Relaxed structures: PdAl2Si2

In PdAl2Si2, every Al atom was replaced by Ga, In or Tl. Each began in the structure of PdAl2Si2, and the atoms and the lattice relaxed within its symmetry.

PdAl2Si2 (P-3m1), unstable to distortion according to a learned potential, relaxed in LDA (VASP):
{"group": "P-3m1", "cell": {"a": 3.65, "c": 7.199}, "sites": [["Al", "2d", "1/3", "2/3", 0.8127], ["Pd", "1a", 0, 0, 0], ["Si", "2d", "1/3", "2/3", 0.4218]]}

PdGa2Si2 (P-3m1), held on the lattice of PdAl2Si2, relaxed in LDA (VASP):
{"group": "P-3m1", "cell": {"a": 3.65, "c": 7.198}, "sites": [["Ga", "2d", "1/3", "2/3", 0.8133], ["Pd", "1a", 0, 0, 0], ["Si", "2d", "1/3", "2/3", 0.4227]]}
